Relaxed structures: SnGe2Se3

In SnGe2Se3, every Se atom was replaced by O, S or Te. Each began in the structure of SnGe2Se3, and the atoms and the lattice relaxed within its symmetry.

SnGe2Se3 (P4/mmm), unstable to distortion according to a learned potential, relaxed in r2SCAN (VASP):
{"group": "P4/mmm", "cell": {"a": 4.079, "c": 17.292}, "sites": [["Ge", "1b", 0, 0, 0.5], ["Ge", "1c", 0.5, 0.5, 0], ["Ge", "2g", 0, 0, 0.1601], ["Se", "1a", 0, 0, 0], ["Se", "1d", 0.5, 0.5, 0.5], ["Se", "2g", 0, 0, 0.334], ["Se", "2h", 0.5, 0.5, 0.1594], ["Sn", "2h", 0.5, 0.5, 0.3315]]}

SnGe2Se3 (P4/mmm), unstable to distortion according to a learned potential, relaxed in PBEsol (VASP):
{"group": "P4/mmm", "cell": {"a": 4.036, "c": 17.105}, "sites": [["Ge", "1b", 0, 0, 0.5], ["Ge", "1c", 0.5, 0.5, 0], ["Ge", "2g", 0, 0, 0.1614], ["Se", "1a", 0, 0, 0], ["Se", "1d", 0.5, 0.5, 0.5], ["Se", "2g", 0, 0, 0.3334], ["Se", "2h", 0.5, 0.5, 0.1599], ["Sn", "2h", 0.5, 0.5, 0.3309]]}

SnGe2Se3 (P4/mmm), unstable to distortion according to a learned potential, relaxed in LDA (SIESTA):
{"group": "P4/mmm", "cell": {"a": 4.044, "c": 17.133}, "sites": [["Ge", "1b", 0, 0, 0.5], ["Ge", "1c", 0.5, 0.5, 0], ["Ge", "2g", 0, 0, 0.1619], ["Se", "1a", 0, 0, 0], ["Se", "1d", 0.5, 0.5, 0.5], ["Se", "2g", 0, 0, 0.3334], ["Se", "2h", 0.5, 0.5, 0.1598], ["Sn", "2h", 0.5, 0.5, 0.3309]]}

SnGe2O3 (P4/mmm), unstable to distortion according to a learned potential, relaxed in r2SCAN (VASP):
{"group": "P4/mmm", "cell": {"a": 3.014, "c": 18.027}, "sites": [["Ge", "1b", 0, 0, 0.5], ["Ge", "1c", 0.5, 0.5, 0], ["Ge", "2g", 0, 0, 0.162], ["O", "1a", 0, 0, 0], ["O", "1d", 0.5, 0.5, 0.5], ["O", "2g", 0, 0, 0.4013], ["O", "2h", 0.5, 0.5, 0.1187], ["Sn", "2h", 0.5, 0.5, 0.321]]}

SnGe2O3 (P4/mmm), unstable to distortion according to a learned potential, relaxed in PBEsol (VASP):
{"group": "P4/mmm", "cell": {"a": 3.036, "c": 17.386}, "sites": [["Ge", "1b", 0, 0, 0.5], ["Ge", "1c", 0.5, 0.5, 0], ["Ge", "2g", 0, 0, 0.1643], ["O", "1a", 0, 0, 0], ["O", "1d", 0.5, 0.5, 0.5], ["O", "2g", 0, 0, 0.3964], ["O", "2h", 0.5, 0.5, 0.1209], ["Sn", "2h", 0.5, 0.5, 0.3174]]}

SnGe2S3 (P4/mmm), unstable to distortion according to a learned potential, relaxed in PBEsol (VASP):
{"group": "P4/mmm", "cell": {"a": 3.881, "c": 16.474}, "sites": [["Ge", "1b", 0, 0, 0.5], ["Ge", "1c", 0.5, 0.5, 0], ["Ge", "2g", 0, 0, 0.1596], ["S", "1a", 0, 0, 0], ["S", "1d", 0.5, 0.5, 0.5], ["S", "2g", 0, 0, 0.3346], ["S", "2h", 0.5, 0.5, 0.1587], ["Sn", "2h", 0.5, 0.5, 0.3312]]}

SnGe2S3 (P4/mmm), unstable to distortion according to a learned potential, relaxed in LDA (SIESTA):
{"group": "P4/mmm", "cell": {"a": 3.879, "c": 16.438}, "sites": [["Ge", "1b", 0, 0, 0.5], ["Ge", "1c", 0.5, 0.5, 0], ["Ge", "2g", 0, 0, 0.1611], ["S", "1a", 0, 0, 0], ["S", "1d", 0.5, 0.5, 0.5], ["S", "2g", 0, 0, 0.3336], ["S", "2h", 0.5, 0.5, 0.1594], ["Sn", "2h", 0.5, 0.5, 0.3309]]}

SnGe2Te3 (P4/mmm), unstable to distortion according to a learned potential, relaxed in r2SCAN (VASP):
{"group": "P4/mmm", "cell": {"a": 4.331, "c": 18.337}, "sites": [["Ge", "1b", 0, 0, 0.5], ["Ge", "1c", 0.5, 0.5, 0], ["Ge", "2g", 0, 0, 0.1621], ["Sn", "2h", 0.5, 0.5, 0.331], ["Te", "1a", 0, 0, 0], ["Te", "1d", 0.5, 0.5, 0.5], ["Te", "2g", 0, 0, 0.3329], ["Te", "2h", 0.5, 0.5, 0.1604]]}

SnGe2Te3 (P4/mmm), unstable to distortion according to a learned potential, relaxed in PBEsol (VASP):
{"group": "P4/mmm", "cell": {"a": 4.28, "c": 18.13}, "sites": [["Ge", "1b", 0, 0, 0.5], ["Ge", "1c", 0.5, 0.5, 0], ["Ge", "2g", 0, 0, 0.1629], ["Sn", "2h", 0.5, 0.5, 0.3308], ["Te", "1a", 0, 0, 0], ["Te", "1d", 0.5, 0.5, 0.5], ["Te", "2g", 0, 0, 0.3327], ["Te", "2h", 0.5, 0.5, 0.1604]]}

SnGe2S3 (P4/mmm), held on the lattice of SnGe2Se3, relaxed in r2SCAN (VASP):
{"group": "P4/mmm", "cell": {"a": 4.079, "c": 17.292}, "sites": [["Ge", "1b", 0, 0, 0.5], ["Ge", "1c", 0.5, 0.5, 0], ["Ge", "2g", 0, 0, 0.1505], ["S", "1a", 0, 0, 0], ["S", "1d", 0.5, 0.5, 0.5], ["S", "2g", 0, 0, 0.3445], ["S", "2h", 0.5, 0.5, 0.1522], ["Sn", "2h", 0.5, 0.5, 0.3388]]}

SnGe2S3 (P4/mmm), held on the lattice of SnGe2Se3, relaxed in PBEsol (VASP):
{"group": "P4/mmm", "cell": {"a": 4.036, "c": 17.105}, "sites": [["Ge", "1b", 0, 0, 0.5], ["Ge", "1c", 0.5, 0.5, 0], ["Ge", "2g", 0, 0, 0.1543], ["S", "1a", 0, 0, 0], ["S", "1d", 0.5, 0.5, 0.5], ["S", "2g", 0, 0, 0.34], ["S", "2h", 0.5, 0.5, 0.1554], ["Sn", "2h", 0.5, 0.5, 0.3352]]}
